Relaxed structures: Ba2Se3

In Ba2Se3, one Se atom in 18 (5-fold site) was replaced by Cl, As or Sb. All runs used one cell of 30 atoms, in which the atoms and the lattice relaxed.

Ba2Se3 (I41md), relaxed in r2SCAN:
{"group": "I4_1md", "cell": {"a": 6.206, "c": 16.897}, "sites": [["Ba", "4a", 0, 0, 0.0008], ["Ba", "4a", 0, 0, 0.3995], ["Se", "4a", 0, 0, 0.1975], ["Se", "8b", 0, 0.307, 0.8346]]}

Cl substituting for Se (5-fold site) in Ba2Se3 (I41md), 1 in 18, relaxed in r2SCAN:
30
Lattice="-6.1826 -6.2763 0.011 3.0606 3.154 8.3766 -6.1601 12.5296 0.0452" pbc="T T T"
Ba -6.17 0.018 0.082
Se -1.927 3.105 1.426
Se -7.996 3.168 1.408
Se -4.196 9.435 1.38
Se -4.314 -3.115 1.461
Se -4.313 3.094 1.457
Se -8.084 9.402 1.499
Ba -3.092 6.248 2.638
Ba -9.255 6.313 2.558
Ba -3.09 -0.016 2.681
Se -6.19 6.267 3.336
Se -6.17 -0.031 3.406
Se -6.17 12.501 3.399
Ba -6.279 3.115 4.295
Ba -0.05 3.127 4.259
Ba -5.836 9.366 4.256
Se -3.124 1.997 5.404
Se -3.093 4.425 5.432
Se -3.08 7.8 5.528
Se -3.092 11.257 5.613
Cl -3.217 -1.422 5.663
Se -9.298 7.387 5.704
Ba -0.123 0.025 6.714
Ba -6.053 6.276 6.681
Ba -0.159 6.301 6.71
Se -6.236 9.435 7.526
Se -6.186 3.149 7.621
Se -0.027 3.151 7.583
Ba -3.109 9.386 8.328
Ba -3.127 15.635 8.363

Cl substituting for Se (5-fold site) in Ba2Se3 (I41md), 1 in 18, relaxed in PBEsol (doubtful: it relaxed to a cell whose proportions differ from the given one's by over 8%):
30
Lattice="-6.0476 -6.1153 0.0185 2.9952 3.0617 8.2706 -6.0255 12.208 0.0267" pbc="T T T"
Ba -6.036 0.062 0.094
Se -4.146 9.173 1.342
Se -4.23 -3.034 1.44
Se -4.245 3.026 1.427
Se -1.855 3.025 1.413
Se -7.805 3.08 1.375
Se -7.864 9.154 1.434
Ba -9.056 6.125 2.507
Ba -3.023 -0.001 2.632
Ba -3.022 6.088 2.569
Se -6.055 6.098 3.293
Se -6.032 12.182 3.342
Se -6.037 -0.028 3.368
Ba -0.023 3.044 4.234
Ba -5.761 9.121 4.205
Ba -6.13 3.038 4.254
Se -3.047 1.952 5.345
Se -3.016 4.407 5.384
Se -3.008 7.603 5.443
Se -3.024 10.85 5.487
Cl -3.155 -1.408 5.586
Se -9.1 7.171 5.611
Ba -0.134 0.016 6.614
Ba -5.948 6.099 6.577
Ba -0.107 6.131 6.612
Se -6.097 9.172 7.434
Se -6.049 3.055 7.525
Se -0.029 3.061 7.506
Ba -3.043 9.147 8.245
Ba -3.054 15.189 8.262

Cl substituting for Se (5-fold site) in Ba2Se3 (I41md), 1 in 18, relaxed in HSE06:
30
Lattice="-6.1952 -6.286 0.0119 3.0659 3.1586 8.3415 -6.1795 12.5556 0.0453" pbc="T T T"
Ba -6.182 0.015 0.063
Se -4.344 3.081 1.44
Se -1.973 3.099 1.412
Se -7.973 3.186 1.385
Se -4.145 9.47 1.384
Se -4.338 -3.123 1.46
Se -8.141 9.428 1.517
Ba -3.101 6.256 2.631
Ba -9.275 6.353 2.563
Ba -3.101 -0.031 2.68
Se -6.205 6.287 3.322
Se -6.188 -0.043 3.387
Se -6.185 12.516 3.382
Ba -0.126 3.124 4.216
Ba -5.793 9.382 4.231
Ba -6.284 3.116 4.266
Se -3.147 2.022 5.37
Se -3.116 4.428 5.401
Se -3.083 7.812 5.496
Se -3.096 11.292 5.608
Cl -3.202 -1.346 5.702
Se -9.331 7.386 5.706
Ba -0.121 0.018 6.706
Ba -6.06 6.285 6.659
Ba -0.186 6.309 6.681
Se -0.032 3.152 7.535
Se -6.25 9.448 7.49
Se -6.206 3.159 7.59
Ba -3.161 -3.144 8.278
Ba -3.121 9.364 8.279

As substituting for Se (5-fold site) in Ba2Se3 (I41md), 1 in 18, spin-polarized, relaxed in r2SCAN:
30
Lattice="-6.2055 -6.2106 -0.033 3.1091 3.1443 8.4669 -6.2353 12.4508 0.0519" pbc="T T T"
Ba -6.233 6.201 0.032
Ba -6.228 12.421 0.081
Se -4.286 -3.088 1.4
Se -1.936 3.133 1.439
Se -8.126 3.153 1.436
Se -4.33 3.124 1.452
Se -8.126 9.356 1.475
Se -4.315 9.356 1.467
Ba -3.113 6.249 2.544
Ba -3.113 0.022 2.55
Ba -9.333 6.256 2.554
Se -6.221 0.026 3.339
Se -6.222 6.239 3.347
Se -6.237 12.45 3.427
Ba -6.211 3.144 4.246
Ba -0.015 3.128 4.214
Ba -6.209 9.334 4.263
As -3.108 -1.162 5.7
Se -3.115 1.221 5.66
Se -3.14 5.079 5.684
Se -9.299 7.455 5.671
Se -3.137 7.476 5.67
Se -3.096 11.268 5.714
Ba -6.22 6.259 6.778
Ba -0.094 6.268 6.803
Ba -6.152 12.489 6.828
Se 0.03 3.163 7.531
Se -6.21 3.156 7.576
Se -6.236 9.384 7.581
Ba -3.093 3.081 8.445

As substituting for Se (5-fold site) in Ba2Se3 (I41md), 1 in 18, spin-polarized, relaxed in PBEsol (doubtful: it relaxed to a cell whose proportions differ from the given one's by over 8%):
30
Lattice="-6.0158 -6.0217 -0.0401 3.0361 3.0368 8.3801 -6.1369 12.1646 0.0173" pbc="T T T"
Ba -6.032 -0.004 -0.013
Ba -6.088 6.094 0.045
Ba -6.099 12.108 0.086
Se -4.196 -3.001 1.358
Se -4.26 3.046 1.395
Se -7.918 3.115 1.385
Se -1.858 3.078 1.389
Se -4.304 9.124 1.401
Se -7.93 9.171 1.411
Ba -3.034 0.045 2.487
Ba -9.121 6.135 2.487
Ba -3.06 6.098 2.48
Se -6.06 0.075 3.278
Se -6.09 6.109 3.307
Se -0.014 -0.005 3.37
Ba -6.081 3.095 4.209
Ba 0.013 3.069 4.204
Ba -6.095 9.119 4.24
As -3.03 -1.208 5.604
Se -3.035 1.183 5.608
Se -3.071 4.923 5.573
Se -3.066 7.326 5.57
Se -9.069 7.35 5.553
Se -3.068 10.968 5.614
Ba -6.065 6.123 6.666
Ba -0.1 6.108 6.689
Ba -6.081 12.179 6.705
Se -6.031 3.099 7.486
Se 0.066 3.081 7.46
Se -6.068 9.151 7.517

As substituting for Se (5-fold site) in Ba2Se3 (I41md), 1 in 18, spin-polarized, relaxed in HSE06:
30
Lattice="-6.2151 -6.2178 -0.0323 3.1128 3.1484 8.4365 -6.2386 12.459 0.0533" pbc="T T T"
Ba -6.23 12.422 0.073
Se -4.286 -3.087 1.393
Se -1.945 3.143 1.437
Se -8.148 3.161 1.439
Se -4.323 3.134 1.455
Se -8.146 9.368 1.477
Se -4.312 9.372 1.467
Ba -3.116 0.032 2.546
Ba -3.114 6.262 2.545
Ba -9.343 6.266 2.554
Se -6.228 0.031 3.326
Se -6.228 6.25 3.335
Se -6.24 12.466 3.414
Ba -0.009 3.138 4.185
Ba -6.223 3.153 4.221
Ba -6.219 9.347 4.238
As -3.115 -1.193 5.656
Se -3.118 1.18 5.657
Se -3.144 5.086 5.668
Se -9.305 7.447 5.663
Se -3.143 7.467 5.659
Se -3.09 11.284 5.696
Ba -6.226 6.263 6.765
Ba -0.101 6.271 6.788
Ba -6.145 12.499 6.811
Se -6.217 3.156 7.547
Se 0.028 3.165 7.499
Se -6.239 9.393 7.555
Ba -3.096 3.064 8.403
Ba -3.124 9.346 8.459
